Crystal record: In2Ga2BSb5 (I-4m2)

This crystal was derived from In2Ga2BAs5 (I-4m2; itself made from GaAs by substitution) by replacing As by Sb.

How was it computed?
Our DFT code relaxed the cell in r2SCAN, with our DFT code's soft PAW datasets, plane waves to 500 eV, Gaussian smearing of 0.1 eV. A copy was also relaxed with PBEsol (our DFT code) and the machine-learned potential MACE-MPA-0.

Computing times, on virtual CPUs of a shared AMD EPYC server
Method | k-points | One run
r2SCAN (our DFT code) | 8×8×8 | 3 min on 1 CPU
PBEsol (our DFT code) | 8×8×8 | 2.1 min on 1 CPU
LAK (VASP) | 8×8×8 | not given
TASK (VASP) | 8×8×8 | not given
HISS (our DFT code) | 8×8×8 | 84 s on 16 CPUs
HSE06 (our DFT code) | 8×8×8 | 94 s on 16 CPUs
MACE-MPA-0 | n/a | under 1 s on 1 CPU
One run is the wall time to compute the 10-atom cell from scratch, at fixed geometry with those k-points, plus any analysis of its bands, orbitals and charges, which differs between methods.

The hardness isn't simulated, but is estimated as 0.151 times the shear modulus, by Teter's empirical rule. In tests on known covalent crystals, that was typically within 20% of the measured hardness, and at times 50% off. It leaves out the hardening of real samples by alloying, dopants and other defects.

What does the calculation predict?
Formation energy (eV/atom): r2SCAN gives 0.016, PBEsol gives 0.128, MACE-MPA-0 gives 0.064
Volume per atom (Å³): r2SCAN gives 28.92, PBEsol gives 28.43, MACE-MPA-0 gives 29.66
Bulk modulus (GPa): PBEsol gives 53, MACE-MPA-0 gives 49
Vickers hardness estimate (GPa): PBEsol gives 3.9, MACE-MPA-0 gives 3.1

It has no band gap in r2SCAN.

What is known of its stability?
At 0 K, r2SCAN finds no imaginary vibration at the zone centre.

Where are the atoms?
{"space_group": "I-4m2 (No. 119)", "abc_angstrom": [4.298, 4.298, 31.307], "angles": [90, 90, 90], "sites": [["B", "2a", 0, 0, 0], ["Ga", "4e", 0, 0, 0.2006], ["Sb", "2d", 0.5, 0, 0.25], ["Sb", "4f", 0, 0.5, 0.1516], ["Sb", "4f", 0.5, 0, 0.0383], ["In", "4e", 0, 0, 0.4049]]}